Relaxed structures: ZnTe

A uniaxial stress strained ZnTe along [0001]. Positive strain is tensile. The atoms and the rest of the lattice relaxed, so that the only stress is the imposed one.

ZnTe (P63mc), +0.8% uniaxial strain along [0001], relaxed in PBEsol (GPAW):
{"group": "P6_3mc", "cell": {"a": 4.262, "c": 7.085}, "sites": [["Te", "2b", "1/3", "2/3", 0.3735], ["Zn", "2b", "1/3", "2/3", 0.0015]]}

ZnTe (P63mc), +0.8% uniaxial strain along [0001], relaxed in LDA (CP2K):
{"group": "P6_3mc", "cell": {"a": 4.241, "c": 7.054}, "sites": [["Te", "2b", "1/3", "2/3", 0.3734], ["Zn", "2b", "1/3", "2/3", 0.0016]]}

ZnTe (P63mc), +1.6% uniaxial strain along [0001], relaxed in PBEsol (GPAW):
{"group": "P6_3mc", "cell": {"a": 4.255, "c": 7.141}, "sites": [["Te", "2b", "1/3", "2/3", 0.3728], ["Zn", "2b", "1/3", "2/3", 0.0022]]}

ZnTe (P63mc), +1.6% uniaxial strain along [0001], relaxed in LDA (CP2K):
{"group": "P6_3mc", "cell": {"a": 4.233, "c": 7.11}, "sites": [["Te", "2b", "1/3", "2/3", 0.3727], ["Zn", "2b", "1/3", "2/3", 0.0023]]}

ZnTe (P63mc), +2.4% uniaxial strain along [0001], relaxed in PBEsol (GPAW):
{"group": "P6_3mc", "cell": {"a": 4.248, "c": 7.197}, "sites": [["Te", "2b", "1/3", "2/3", 0.3721], ["Zn", "2b", "1/3", "2/3", 0.0029]]}

ZnTe (P63mc), +2.4% uniaxial strain along [0001], relaxed in LDA (CP2K):
{"group": "P6_3mc", "cell": {"a": 4.226, "c": 7.166}, "sites": [["Te", "2b", "1/3", "2/3", 0.372], ["Zn", "2b", "1/3", "2/3", 0.003]]}

ZnTe (P63mc), +2.4% uniaxial strain along [0001], other dimensions held, relaxed in PBEsol (GPAW):
{"group": "P6_3mc", "cell": {"a": 4.269, "c": 7.197}, "sites": [["Te", "2b", "1/3", "2/3", 0.3726], ["Zn", "2b", "1/3", "2/3", 0.0024]]}

ZnTe (P63mc), +2.4% uniaxial strain along [0001], other dimensions held, relaxed in LDA (CP2K):
{"group": "P6_3mc", "cell": {"a": 4.248, "c": 7.166}, "sites": [["Te", "2b", "1/3", "2/3", 0.3725], ["Zn", "2b", "1/3", "2/3", 0.0025]]}
